Relaxed structures: Ba2MgGa4Al3

In Ba2MgGa4Al3, one Ga atom in 12 (site 3 of 3) was replaced by Ge, In or Pb. All runs used one cell of 30 atoms, in which the atoms and the lattice relaxed.

Ba2MgGa4Al3 (C222), relaxed in r2SCAN:
{"group": "C222", "cell": {"a": 6.459, "b": 6.503, "c": 11.127}, "sites": [["Al", "2b", 0, 0.5, 0], ["Al", "4k", 0.25, 0.25, 0.3745], ["Ba", "4k", 0.25, 0.25, 0.741], ["Ga", "2c", 0, 0.5, 0.5], ["Ga", "2d", 0, 0, 0.5], ["Ga", "4k", 0.25, 0.25, 0.137], ["Mg", "2a", 0, 0, 0]]}

Ba2MgGa4Al3 (C222), relaxed in PBEsol:
{"group": "C222", "cell": {"a": 6.402, "b": 6.445, "c": 11.002}, "sites": [["Al", "2b", 0, 0.5, 0], ["Al", "4k", 0.25, 0.25, 0.3739], ["Ba", "4k", 0.25, 0.25, 0.7409], ["Ga", "2c", 0, 0.5, 0.5], ["Ga", "2d", 0, 0, 0.5], ["Ga", "4k", 0.25, 0.25, 0.1376], ["Mg", "2a", 0, 0, 0]]}

Ba2MgGa4Al3 (C222), relaxed in HSE06:
{"group": "C222", "cell": {"a": 6.427, "b": 6.477, "c": 11.249}, "sites": [["Al", "2b", 0, 0.5, 0], ["Al", "4k", 0.25, 0.25, 0.3718], ["Ba", "4k", 0.25, 0.25, 0.7415], ["Ga", "2c", 0, 0.5, 0.5], ["Ga", "2d", 0, 0, 0.5], ["Ga", "4k", 0.25, 0.25, 0.1376], ["Mg", "2a", 0, 0, 0]]}

Ge substituting for Ga (site 3 of 3) in Ba2MgGa4Al3 (C222), 1 in 12, relaxed in r2SCAN:
30
Lattice="-4.5626 4.5647 0 -9.1558 -4.5953 0 0 0 11.1355" pbc="T T T"
Al -6.841 -2.302 0.013
Al -2.304 2.282 0.013
Ga -11.432 -0.025 1.515
Ga -6.859 -0.019 1.529
Ga -2.287 -0.001 1.529
Ba -9.151 -2.308 2.876
Ba -9.129 2.27 2.882
Ba -4.579 2.274 2.882
Al -11.432 -0.025 4.158
Al -6.864 -0.023 4.169
Al -2.282 0.002 4.169
Ga -11.443 -2.305 5.574
Ga -6.858 -2.311 5.574
Ga -13.711 -0.034 5.571
Ga -9.153 -0.017 5.571
Ga -4.573 -0.01 5.566
Ga -6.854 2.272 5.571
Al -9.151 -2.308 6.949
Al -4.577 -2.296 6.974
Al -4.568 2.275 6.974
Ba -11.432 -0.025 8.272
Ba -6.863 -0.018 8.258
Ba -2.283 -0.002 8.258
Ge -9.151 -2.308 9.601
Ga -4.576 -2.284 9.599
Ga -4.569 2.264 9.599
Mg -9.14 -0.022 11.13
Mg -4.573 -0.01 11.134
Mg -0.006 0.001 11.13
Al -6.854 2.272 11.13

Ge substituting for Ga (site 3 of 3) in Ba2MgGa4Al3 (C222), 1 in 12, relaxed in PBEsol:
30
Lattice="-4.5144 4.5175 0 -9.0615 -4.5501 0 0 0 11.0434" pbc="T T T"
Al -6.775 -2.279 0.011
Mg -4.525 -0.011 -0.001
Al -2.276 2.257 0.011
Ga -11.313 -0.027 1.511
Ga -6.787 -0.019 1.525
Ga -2.264 -0.003 1.525
Ba -9.056 -2.286 2.852
Ba -9.035 2.246 2.857
Ba -4.53 2.249 2.857
Al -11.313 -0.027 4.112
Al -6.794 -0.024 4.126
Al -2.257 0.002 4.126
Ga -11.323 -2.283 5.527
Ga -6.789 -2.289 5.527
Ga -13.568 -0.035 5.525
Ga -9.059 -0.019 5.525
Ga -4.525 -0.011 5.519
Ga -6.783 2.248 5.524
Al -9.056 -2.286 6.903
Al -4.53 -2.273 6.924
Al -4.52 2.251 6.924
Ba -11.313 -0.027 8.206
Ba -6.793 -0.02 8.191
Ba -2.257 -0.001 8.191
Ge -9.056 -2.286 9.513
Ga -4.53 -2.261 9.512
Ga -4.521 2.239 9.512
Mg -9.045 -0.021 11.038
Mg -0.006 -0.001 11.038
Al -6.783 2.248 11.039

Ge substituting for Ga (site 3 of 3) in Ba2MgGa4Al3 (C222), 1 in 12, relaxed in HSE06:
30
Lattice="-4.5524 4.5577 0 -9.1465 -4.5993 0 0 0 11.1857" pbc="T T T"
Al -6.837 -2.305 0.009
Al -2.295 2.278 0.009
Ga -11.416 -0.035 1.524
Ga -6.849 -0.025 1.539
Ga -2.283 -0.003 1.539
Ba -9.14 -2.314 2.883
Ba -9.114 2.262 2.891
Ba -4.571 2.268 2.891
Al -11.416 -0.035 4.159
Al -6.856 -0.029 4.169
Al -2.277 0.001 4.169
Ga -11.427 -2.312 5.6
Ga -6.852 -2.315 5.6
Ga -13.691 -0.042 5.599
Ga -9.14 -0.027 5.599
Ga -4.566 -0.014 5.59
Ga -6.843 2.265 5.594
Al -9.14 -2.314 7.009
Al -4.573 -2.297 7.023
Al -4.56 2.27 7.023
Ba -11.416 -0.035 8.316
Ba -6.853 -0.023 8.3
Ba -2.279 -0.004 8.3
Ge -9.14 -2.314 9.644
Ga -4.573 -2.285 9.639
Ga -4.56 2.258 9.639
Mg -9.127 -0.03 11.177
Mg -4.566 -0.014 11.184
Mg -0.006 0.002 11.177
Al -6.843 2.265 11.179

In substituting for Ga (site 3 of 3) in Ba2MgGa4Al3 (C222), 1 in 12, relaxed in r2SCAN:
30
Lattice="-4.5958 4.5857 0 -9.2339 -4.6281 0 0 0 11.1877" pbc="T T T"
Mg -4.61 -0.014 0.004
Al -6.908 2.279 0.002
Al -6.832 -2.311 0.052
Mg -9.209 0.063 0.055
Al -2.388 2.283 0.052
Mg -4.607 4.494 0.055
Ga -6.901 -0.013 1.549
Ga -2.319 -0.015 1.549
Ga -11.525 -0.035 1.551
Ba -9.227 -2.328 2.892
Ba -4.614 -2.311 2.923
Ba -4.606 2.282 2.923
Al -11.525 -0.035 4.192
Al -6.91 -0.016 4.192
Al -2.31 -0.012 4.192
Ga -6.9 -2.316 5.572
Ga -9.214 -0.006 5.572
Ga -4.61 -0.014 5.594
Ga -6.908 2.279 5.595
Ga -2.319 2.288 5.572
Ga -4.601 4.564 5.572
Al -9.227 -2.328 6.886
Al -4.615 -2.312 6.988
Al -4.605 2.284 6.988
Ba -11.525 -0.035 8.25
Ba -6.903 -0.01 8.265
Ba -2.317 -0.018 8.265
Ga -4.605 -2.306 9.641
Ga -4.615 2.278 9.641
In -9.227 -2.328 9.669

In substituting for Ga (site 3 of 3) in Ba2MgGa4Al3 (C222), 1 in 12, relaxed in PBEsol:
30
Lattice="-4.552 4.542 0 -9.1473 -4.5855 0 0 0 11.0667" pbc="T T T"
Mg -4.566 -0.014 0.002
Al -6.842 2.257 0
Al -6.771 -2.291 0.053
Mg -9.122 0.055 0.056
Al -2.362 2.262 0.053
Mg -4.562 4.458 0.056
Ga -11.416 -0.036 1.541
Ga -6.835 -0.013 1.538
Ga -2.298 -0.016 1.538
Ba -9.14 -2.307 2.864
Ba -4.571 -2.29 2.888
Ba -4.561 2.261 2.888
Al -11.416 -0.036 4.141
Al -6.845 -0.017 4.139
Al -2.288 -0.012 4.139
Ga -6.833 -2.294 5.512
Ga -9.126 -0.004 5.512
Ga -4.566 -0.014 5.533
Ga -6.842 2.257 5.534
Ga -2.3 2.265 5.512
Ga -4.558 4.517 5.512
Al -9.14 -2.307 6.817
Al -4.571 -2.29 6.922
Al -4.562 2.261 6.922
Ba -11.416 -0.036 8.159
Ba -6.838 -0.011 8.176
Ba -2.295 -0.018 8.176
Ga -4.562 -2.286 9.531
Ga -4.571 2.257 9.531
In -9.14 -2.307 9.555

In substituting for Ga (site 3 of 3) in Ba2MgGa4Al3 (C222), 1 in 12, relaxed in HSE06:
30
Lattice="-4.5847 4.5531 0 -9.213 -4.5966 0 0 0 11.3131" pbc="T T T"
Mg -4.599 -0.015 0.008
Al -6.892 2.262 0.002
Al -6.826 -2.297 0.054
Mg -9.189 0.054 0.063
Al -2.372 2.268 0.054
Mg -4.594 4.47 0.063
Ga -11.498 -0.036 1.578
Ga -6.885 -0.012 1.573
Ga -2.314 -0.017 1.573
Ba -9.206 -2.313 2.925
Ba -4.607 -2.297 2.948
Ba -4.591 2.268 2.948
Al -11.498 -0.036 4.21
Al -6.892 -0.015 4.209
Al -2.307 -0.014 4.209
Ga -6.885 -2.299 5.642
Ga -9.191 -0.007 5.625
Ga -4.599 -0.015 5.648
Ga -2.314 2.27 5.642
Ga -4.592 4.531 5.625
Ga -6.892 2.262 5.664
Al -9.206 -2.313 6.999
Al -4.605 -2.297 7.093
Al -4.594 2.268 7.093
Ba -11.498 -0.036 8.341
Ba -6.886 -0.01 8.361
Ba -2.313 -0.019 8.361
Ga -9.181 2.258 9.74
Ga -4.602 2.266 9.74
In -9.206 -2.313 9.766

Pb substituting for Ga (site 3 of 3) in Ba2MgGa4Al3 (C222), 1 in 12, relaxed in r2SCAN:
30
Lattice="-4.5951 4.5844 0 -9.2242 -4.6184 0 0 0 11.2457" pbc="T T T"
Mg -4.606 -0.011 0.005
Al -6.779 -2.306 0.088
Mg -9.196 0.087 0.066
Al -2.434 2.283 0.088
Mg -4.612 4.475 0.066
Ga -11.516 -0.028 1.566
Ga -6.891 -0.008 1.567
Ga -2.322 -0.014 1.567
Ba -9.219 -2.321 2.906
Ba -9.193 2.281 2.939
Ba -4.615 2.281 2.939
Al -11.516 -0.028 4.199
Al -6.904 -0.015 4.212
Al -2.309 -0.007 4.212
Ga -6.871 -2.314 5.599
Ga -9.21 0.02 5.595
Ga -4.606 -0.011 5.624
Ga -6.904 2.281 5.627
Ga -2.341 2.291 5.599
Ga -4.598 4.542 5.595
Al -9.219 -2.321 6.849
Al -4.607 -2.303 7.036
Al -4.606 2.28 7.036
Ba -11.516 -0.028 8.29
Ba -6.898 -0.005 8.309
Ba -2.315 -0.018 8.309
Pb -9.219 -2.321 9.704
Ga -4.594 -2.279 9.682
Ga -4.619 2.256 9.682
Al -6.904 2.281 11.238

Pb substituting for Ga (site 3 of 3) in Ba2MgGa4Al3 (C222), 1 in 12, relaxed in PBEsol:
30
Lattice="-4.5459 4.537 0 -9.1291 -4.5744 0 0 0 11.1508" pbc="T T T"
Mg -4.558 -0.012 0.003
Al -6.713 -2.283 0.091
Mg -9.099 0.081 0.071
Al -2.404 2.258 0.091
Mg -4.563 4.431 0.071
Ga -11.396 -0.031 1.563
Ga -6.816 -0.006 1.562
Ga -2.3 -0.019 1.562
Ba -9.123 -2.3 2.886
Ba -4.552 -2.282 2.909
Ba -4.565 2.257 2.909
Al -11.396 -0.031 4.157
Al -6.831 -0.015 4.165
Al -2.285 -0.01 4.165
Ga -9.112 0.023 5.547
Ga -4.551 4.489 5.547
Ga -6.795 -2.29 5.55
Ga -4.558 -0.012 5.575
Ga -6.831 2.256 5.579
Ga -2.321 2.265 5.55
Al -9.123 -2.3 6.795
Al -4.558 -2.279 6.988
Al -4.559 2.254 6.988
Ba -11.396 -0.031 8.216
Ba -6.825 -0.005 8.239
Ba -2.291 -0.019 8.239
Pb -9.123 -2.3 9.609
Ga -4.549 -2.26 9.593
Ga -4.568 2.235 9.593
Al -6.831 2.256 11.144

Pb substituting for Ga (site 3 of 3) in Ba2MgGa4Al3 (C222), 1 in 12, relaxed in HSE06:
30
Lattice="-4.5885 4.5776 0 -9.2202 -4.6208 0 0 0 11.2919" pbc="T T T"
Mg -4.603 -0.014 0.003
Al -6.781 -2.309 0.085
Mg -9.189 0.075 0.065
Al -2.424 2.28 0.085
Mg -4.605 4.474 0.065
Ga -11.507 -0.036 1.576
Ga -6.885 -0.012 1.576
Ga -2.321 -0.017 1.576
Ba -9.213 -2.325 2.917
Ba -9.186 2.272 2.945
Ba -4.608 2.277 2.945
Al -11.507 -0.036 4.203
Al -6.899 -0.019 4.212
Al -2.307 -0.009 4.212
Ga -6.87 -2.316 5.624
Ga -9.202 0.012 5.619
Ga -4.603 -0.014 5.645
Ga -2.336 2.287 5.624
Ga -4.592 4.537 5.619
Ga -6.897 2.274 5.651
Al -9.213 -2.325 6.907
Al -4.605 -2.303 7.081
Al -4.601 2.275 7.081
Ba -11.507 -0.036 8.326
Ba -6.893 -0.009 8.346
Ba -2.313 -0.02 8.346
Pb -9.213 -2.325 9.742
Ga -4.594 -2.281 9.717
Ga -4.612 2.252 9.717
Al -6.897 2.274 11.282
